Relaxed structures: SnSiGe2

In SnSiGe2, every Sn atom was replaced by Zr or Pb. Each began in the structure of SnSiGe2, and the atoms and the lattice relaxed within its symmetry.

SnSiGe2 (P3m1), relaxed in PBEsol (CP2K):
{"group": "P3m1", "cell": {"a": 4.17, "c": 13.73}, "sites": [["Ge", "1a", 0, 0, 0.3988], ["Ge", "1a", 0, 0, 0.908], ["Ge", "1c", "2/3", "1/3", 0.6679], ["Ge", "1c", "2/3", "1/3", 0.8499], ["Si", "1a", 0, 0, 0.0838], ["Si", "1b", "1/3", "2/3", 0.3452], ["Sn", "1a", 0, 0, 0.5943], ["Sn", "1b", "1/3", "2/3", 0.1521]]}

ZrSiGe2 (P3m1), unstable to distortion according to a learned potential, relaxed in PBE (our DFT code):
{"group": "P3m1", "cell": {"a": 3.644, "c": 14.583}, "sites": [["Ge", "1a", 0, 0, 0.3348], ["Ge", "1a", 0, 0, 0.9171], ["Ge", "1c", "2/3", "1/3", 0.6696], ["Ge", "1c", "2/3", "1/3", 0.8367], ["Si", "1a", 0, 0, 0.0798], ["Si", "1b", "1/3", "2/3", 0.4168], ["Zr", "1a", 0, 0, 0.5368], ["Zr", "1b", "1/3", "2/3", 0.2085]]}

PbSiGe2 (P3m1), relaxed in PBE (our DFT code):
{"group": "P3m1", "cell": {"a": 4.232, "c": 14.073}, "sites": [["Ge", "1a", 0, 0, 0.3962], ["Ge", "1a", 0, 0, 0.9081], ["Ge", "1c", "2/3", "1/3", 0.674], ["Ge", "1c", "2/3", "1/3", 0.8521], ["Pb", "1a", 0, 0, 0.5936], ["Pb", "1b", "1/3", "2/3", 0.1512], ["Si", "1a", 0, 0, 0.0793], ["Si", "1b", "1/3", "2/3", 0.3455]]}

PbSiGe2 (P3m1), relaxed in PBEsol (CP2K):
{"group": "P3m1", "cell": {"a": 4.23, "c": 14.065}, "sites": [["Ge", "1a", 0, 0, 0.3966], ["Ge", "1a", 0, 0, 0.9076], ["Ge", "1c", "2/3", "1/3", 0.6741], ["Ge", "1c", "2/3", "1/3", 0.8519], ["Pb", "1a", 0, 0, 0.5939], ["Pb", "1b", "1/3", "2/3", 0.1512], ["Si", "1a", 0, 0, 0.0786], ["Si", "1b", "1/3", "2/3", 0.346]]}

PbSiGe2 (P3m1), held on the lattice of SnSiGe2, relaxed in PBE (our DFT code):
{"group": "P3m1", "cell": {"a": 4.176, "c": 13.72}, "sites": [["Ge", "1a", 0, 0, 0.3954], ["Ge", "1a", 0, 0, 0.9073], ["Ge", "1c", "2/3", "1/3", 0.6733], ["Ge", "1c", "2/3", "1/3", 0.8525], ["Pb", "1a", 0, 0, 0.593], ["Pb", "1b", "1/3", "2/3", 0.1519], ["Si", "1a", 0, 0, 0.0801], ["Si", "1b", "1/3", "2/3", 0.3466]]}
